Relaxed structures: LaAg2AlPb

The Pb and Al atoms of LaAg2AlPb were arranged in different patterns on the sites that they share. All patterns used one cell of 20 atoms with 8 of these sites, and the atoms and the lattice relaxed.

LaAg2AlPb (P4/mmm), relaxed in r2SCAN (VASP):
{"group": "P4/mmm", "cell": {"a": 4.516, "c": 11.736}, "sites": [["Ag", "4i", 0, 0.5, 0.2235], ["Al", "2g", 0, 0, 0.1097], ["La", "1b", 0, 0, 0.5], ["La", "1c", 0.5, 0.5, 0], ["Pb", "2h", 0.5, 0.5, 0.3741]]}

LaAg2AlPb (P4/mmm), relaxed in PBEsol (VASP):
{"group": "P4/mmm", "cell": {"a": 4.467, "c": 11.596}, "sites": [["Ag", "4i", 0, 0.5, 0.2248], ["Al", "2g", 0, 0, 0.1107], ["La", "1b", 0, 0, 0.5], ["La", "1c", 0.5, 0.5, 0], ["Pb", "2h", 0.5, 0.5, 0.3739]]}

LaAg2AlPb (I41/amd), relaxed in PBEsol (VASP):
{"group": "I4_1/amd", "origin": 2, "cell": {"a": 6.467, "c": 21.954}, "sites": [["Ag", "16f", 0.2279, 0, 0], ["Al", "8e", 0, 0.25, 0.06], ["La", "4a", 0, 0.25, 0.875], ["La", "4b", 0, 0.25, 0.375], ["Pb", "8e", 0, 0.25, 0.182]]}

LaAg2AlPb (I4mm), I4mm order with 100% unlike pairs, relaxed in r2SCAN (VASP):
{"group": "I4mm", "cell": {"a": 6.504, "c": 22.403}, "sites": [["Ag", "8c", 0.2343, 0.2343, 0.8787], ["Ag", "8c", 0.2359, 0.2359, 0.628], ["Al", "2a", 0, 0, 0.5655], ["Al", "2a", 0, 0, 0.9404], ["Al", "4b", 0, 0.5, 0.1815], ["La", "2a", 0, 0, 0.244], ["La", "2a", 0, 0, 0.7458], ["La", "4b", 0, 0.5, 0.0022], ["Pb", "2a", 0, 0, 0.0603], ["Pb", "2a", 0, 0, 0.4447], ["Pb", "4b", 0, 0.5, 0.3025]]}

LaAg2AlPb (I4mm), I4mm order with 100% unlike pairs, relaxed in PBEsol (VASP):
{"group": "I4mm", "cell": {"a": 6.438, "c": 22.13}, "sites": [["Ag", "8c", 0.2353, 0.2353, 0.8784], ["Ag", "8c", 0.2365, 0.2365, 0.628], ["Al", "2a", 0, 0, 0.5655], ["Al", "2a", 0, 0, 0.9402], ["Al", "4b", 0, 0.5, 0.1815], ["La", "2a", 0, 0, 0.2449], ["La", "2a", 0, 0, 0.7465], ["La", "4b", 0, 0.5, 0.0019], ["Pb", "2a", 0, 0, 0.0607], ["Pb", "2a", 0, 0, 0.4442], ["Pb", "4b", 0, 0.5, 0.303]]}

LaAg2AlPb (I4mm), I4mm order with 50% unlike pairs, relaxed in r2SCAN (VASP):
{"group": "I4mm", "cell": {"a": 6.527, "c": 22.334}, "sites": [["Ag", "8c", 0.224, 0.224, 0.1286], ["Ag", "8c", 0.2302, 0.2302, 0.3781], ["Al", "2a", 0, 0, 0.1987], ["Al", "2a", 0, 0, 0.3108], ["Al", "4b", 0, 0.5, 0.4311], ["La", "2a", 0, 0, 0.4954], ["La", "2a", 0, 0, 0.9958], ["La", "4b", 0, 0.5, 0.2525], ["Pb", "2a", 0, 0, 0.6835], ["Pb", "2a", 0, 0, 0.8161], ["Pb", "4b", 0, 0.5, 0.0527]]}

LaAg2AlPb (I4mm), I4mm order with 50% unlike pairs, relaxed in PBEsol (VASP):
{"group": "I4mm", "cell": {"a": 6.467, "c": 22.036}, "sites": [["Ag", "8c", 0.2248, 0.2248, 0.1284], ["Ag", "8c", 0.2305, 0.2305, 0.3781], ["Al", "2a", 0, 0, 0.1981], ["Al", "2a", 0, 0, 0.311], ["Al", "4b", 0, 0.5, 0.431], ["La", "2a", 0, 0, 0.4959], ["La", "2a", 0, 0, 0.9967], ["La", "4b", 0, 0.5, 0.252], ["Pb", "2a", 0, 0, 0.6833], ["Pb", "2a", 0, 0, 0.8165], ["Pb", "4b", 0, 0.5, 0.0533]]}
